Relaxed structures: ScGa2AlN4

One point defect at a time was put into ScGa2AlN4: Al vacancy; Ga-on-Al antisite. The perfect cell has 32 atoms. Its lattice was held, and the atoms relaxed.

ScGa2AlN4 (Amm2), relaxed in PBEsol:
{"group": "Amm2", "cell": {"a": 3.222, "b": 6.506, "c": 9.049}, "sites": [["Al", "2b", 0.5, 0, 0.499], ["Ga", "4d", 0, 0.2479, 0.2504], ["N", "2a", 0, 0, 0.1328], ["N", "2a", 0, 0, 0.621], ["N", "4e", 0.5, 0.2354, 0.374], ["Sc", "2b", 0.5, 0, 0.9984]]}

ScGa2AlN4 (Amm2), relaxed in r2SCAN+D3(BJ)-ATM:
{"group": "Amm2", "cell": {"a": 3.218, "b": 6.5, "c": 9.039}, "sites": [["Al", "2b", 0.5, 0, 0.4989], ["Ga", "4d", 0, 0.2475, 0.2504], ["N", "2a", 0, 0, 0.1333], ["N", "2a", 0, 0, 0.6208], ["N", "4e", 0.5, 0.2344, 0.3739], ["Sc", "2b", 0.5, 0, 0.9983]]}

A neutral Al vacancy in ScGa2AlN4 (Amm2), 32-atom cell, spin-polarized, relaxed in r2SCAN:
{"group": "Imm2", "cell": {"a": 6.513, "b": 12.9, "c": 9.062}, "sites": [["Al", "2a", 0, 0, 0.5005], ["Al", "4d", 0, 0.2501, 0.5033], ["Ga", "8e", 0.2423, 0.126, 0.7436], ["Ga", "8e", 0.2479, 0.3734, 0.7556], ["N", "4c", 0.2305, 0, 0.1484], ["N", "4c", 0.2337, 0, 0.6248], ["N", "4d", 0, 0.1263, 0.3854], ["N", "4d", 0, 0.1266, 0.863], ["N", "4d", 0, 0.3541, 0.3523], ["N", "4d", 0, 0.3732, 0.871], ["N", "8e", 0.2325, 0.2531, 0.6253], ["Sc", "2a", 0, 0, 0.9948], ["Sc", "2b", 0, 0.5, 0.0017], ["Sc", "4d", 0, 0.2479, 0.004]]}

A neutral Al vacancy in ScGa2AlN4 (Amm2), 32-atom cell, spin-polarized, relaxed in PBEsol:
{"group": "Imm2", "cell": {"a": 6.506, "b": 12.887, "c": 9.049}, "sites": [["Al", "2a", 0, 0, 0.5009], ["Al", "4d", 0, 0.2511, 0.5023], ["Ga", "8e", 0.2437, 0.1261, 0.7442], ["Ga", "8e", 0.2479, 0.3735, 0.7555], ["N", "4c", 0.2298, 0, 0.1479], ["N", "4c", 0.2344, 0, 0.6248], ["N", "4d", 0, 0.1261, 0.3848], ["N", "4d", 0, 0.1267, 0.8634], ["N", "4d", 0, 0.3549, 0.3523], ["N", "4d", 0, 0.3733, 0.8716], ["N", "8e", 0.233, 0.2534, 0.625], ["Sc", "2a", 0, 0, 0.9947], ["Sc", "2b", 0, 0.5, 0.0022], ["Sc", "4d", 0, 0.2479, 0.0042]]}

A neutral Al vacancy in ScGa2AlN4 (Amm2), 32-atom cell, spin-polarized, relaxed in r2SCAN+D3(BJ)-ATM:
{"group": "Imm2", "cell": {"a": 6.5, "b": 12.871, "c": 9.039}, "sites": [["Al", "2a", 0, 0, 0.5002], ["Al", "4d", 0, 0.2501, 0.5032], ["Ga", "8e", 0.2424, 0.1259, 0.7439], ["Ga", "8e", 0.2476, 0.3733, 0.7554], ["N", "4c", 0.2325, 0, 0.1475], ["N", "4c", 0.2335, 0, 0.6248], ["N", "4d", 0, 0.1262, 0.3849], ["N", "4d", 0, 0.1265, 0.8632], ["N", "4d", 0, 0.3546, 0.3529], ["N", "4d", 0, 0.3732, 0.8711], ["N", "8e", 0.2323, 0.253, 0.6254], ["Sc", "2a", 0, 0, 0.9951], ["Sc", "2b", 0, 0.5, 0.0018], ["Sc", "4d", 0, 0.2479, 0.0042]]}

A neutral Ga-on-Al antisite in ScGa2AlN4 (Amm2), 32-atom cell, relaxed in r2SCAN:
{"group": "Imm2", "cell": {"a": 6.513, "b": 12.9, "c": 9.062}, "sites": [["Al", "2b", 0, 0.5, 0.5013], ["Al", "4d", 0, 0.2501, 0.5012], ["Ga", "2a", 0, 0, 0.5006], ["Ga", "8e", 0.2467, 0.3745, 0.7482], ["Ga", "8e", 0.2481, 0.1255, 0.7511], ["N", "4c", 0.2345, 0.5, 0.6259], ["N", "4c", 0.2403, 0, 0.6301], ["N", "4d", 0, 0.1253, 0.8673], ["N", "4d", 0, 0.1281, 0.3751], ["N", "4d", 0, 0.3748, 0.8659], ["N", "4d", 0, 0.3749, 0.3805], ["N", "8e", 0.2341, 0.2493, 0.6257], ["Sc", "2a", 0, 0, 0.0016], ["Sc", "2b", 0, 0.5, 0.0005], ["Sc", "4d", 0, 0.2504, 0.0018]]}

A neutral Ga-on-Al antisite in ScGa2AlN4 (Amm2), 32-atom cell, relaxed in PBEsol:
{"group": "Imm2", "cell": {"a": 6.506, "b": 12.887, "c": 9.049}, "sites": [["Al", "2b", 0, 0.5, 0.5012], ["Al", "4d", 0, 0.2501, 0.5011], ["Ga", "2a", 0, 0, 0.5005], ["Ga", "8e", 0.2471, 0.3746, 0.7483], ["Ga", "8e", 0.2485, 0.1255, 0.7511], ["N", "4c", 0.2353, 0.5, 0.6258], ["N", "4c", 0.2408, 0, 0.6297], ["N", "4d", 0, 0.1253, 0.8678], ["N", "4d", 0, 0.1279, 0.375], ["N", "4d", 0, 0.3748, 0.8664], ["N", "4d", 0, 0.3749, 0.3802], ["N", "8e", 0.235, 0.2493, 0.6257], ["Sc", "2a", 0, 0, 0.0016], ["Sc", "2b", 0, 0.5, 0.0006], ["Sc", "4d", 0, 0.2504, 0.0018]]}

A neutral Ga-on-Al antisite in ScGa2AlN4 (Amm2), 32-atom cell, relaxed in r2SCAN+D3(BJ)-ATM:
{"group": "Imm2", "cell": {"a": 6.5, "b": 12.871, "c": 9.039}, "sites": [["Al", "2a", 0, 0, 0.5012], ["Al", "4d", 0, 0.2499, 0.5011], ["Ga", "2b", 0, 0.5, 0.5005], ["Ga", "8e", 0.2468, 0.1255, 0.7482], ["Ga", "8e", 0.2482, 0.3745, 0.7511], ["N", "4c", 0.2344, 0, 0.626], ["N", "4c", 0.2402, 0.5, 0.6301], ["N", "4d", 0, 0.1251, 0.3804], ["N", "4d", 0, 0.1252, 0.8658], ["N", "4d", 0, 0.3719, 0.375], ["N", "4d", 0, 0.3747, 0.8673], ["N", "8e", 0.234, 0.2507, 0.6258], ["Sc", "2a", 0, 0, 0.0006], ["Sc", "2b", 0, 0.5, 0.0017], ["Sc", "4d", 0, 0.2496, 0.0019]]}
